Relaxed structures: TaWS2Se2

Biaxial strain was applied to TaWS2Se2 in the (0001) plane. Positive strain is tensile. The atoms and the rest of the lattice relaxed, so that the only stress is the imposed one.

TaWS2Se2 (P3m1), -4.5% biaxial strain in the (0001) plane, relaxed in PBE+D3(BJ) (VASP):
{"group": "P3m1", "cell": {"a": 3.142, "c": 12.526}, "sites": [["S", "1a", 0, 0, 0.6214], ["S", "1c", "2/3", "1/3", 0.115], ["Se", "1a", 0, 0, 0.8863], ["Se", "1c", "2/3", "1/3", 0.3874], ["Ta", "1a", 0, 0, 0.2433], ["W", "1c", "2/3", "1/3", 0.7465]]}

TaWS2Se2 (P3m1), -4.5% biaxial strain in the (0001) plane, other dimensions held, relaxed in PBE+D3(BJ) (VASP):
{"group": "P3m1", "cell": {"a": 3.142, "c": 12.342}, "sites": [["S", "1a", 0, 0, 0.6195], ["S", "1c", "2/3", "1/3", 0.1136], ["Se", "1a", 0, 0, 0.8878], ["Se", "1c", "2/3", "1/3", 0.3894], ["Ta", "1a", 0, 0, 0.2436], ["W", "1c", "2/3", "1/3", 0.7461]]}
